Relaxed structures: GeBiInTe4

Biaxial strain was applied to a sheet of GeBiInTe4 in its plane. Positive strain is tensile. Only the atoms relaxed in the strained cells.

A sheet of GeBiInTe4, unstable to distortion according to a learned potential, relaxed in PBE (VASP):
7
Lattice="4.3339 0 0 -2.1669 3.7532 0 0 0 23.8556" pbc="T T F"
Te 0 0 6.556
In 0 2.502 8.029
Te 2.167 1.251 10.051
Ge 0 0 11.724
Te 0 2.502 13.399
Bi 2.167 1.251 15.534
Te 0 0 17.301

A sheet of GeBiInTe4, -1% biaxial strain in its plane, relaxed in PBE (VASP):
7
Lattice="4.2901 0 0 -2.145 3.7153 0 0 0 23.8556" pbc="T T F"
Te 0 0 6.506
In 0 2.477 8
Te 2.145 1.238 10.031
Ge 0 0 11.721
Te 0 2.477 13.413
Bi 2.145 1.238 15.567
Te 0 0 17.356

A sheet of GeBiInTe4, -0.5% biaxial strain in its plane, relaxed in PBE (VASP):
7
Lattice="4.3117 0 0 -2.1559 3.7341 0 0 0 23.8556" pbc="T T F"
Te 0 0 6.531
In 0 2.489 8.015
Te 2.156 1.245 10.041
Ge 0 0 11.722
Te 0 2.489 13.406
Bi 2.156 1.245 15.55
Te 0 0 17.329

A sheet of GeBiInTe4, +0.5% biaxial strain in its plane, relaxed in PBE (VASP):
7
Lattice="4.3551 0 0 -2.1775 3.7716 0 0 0 23.8556" pbc="T T F"
Te 0 0 6.58
In 0 2.514 8.043
Te 2.178 1.257 10.061
Ge 0 0 11.725
Te 0 2.514 13.393
Bi 2.178 1.257 15.518
Te 0 0 17.275

A sheet of GeBiInTe4, +1% biaxial strain in its plane, relaxed in PBE (VASP):
7
Lattice="4.3767 0 0 -2.1884 3.7904 0 0 0 23.8556" pbc="T T F"
Te 0 0 6.605
In 0 2.527 8.058
Te 2.188 1.263 10.072
Ge 0 0 11.727
Te 0 2.527 13.386
Bi 2.188 1.263 15.5
Te 0 0 17.247
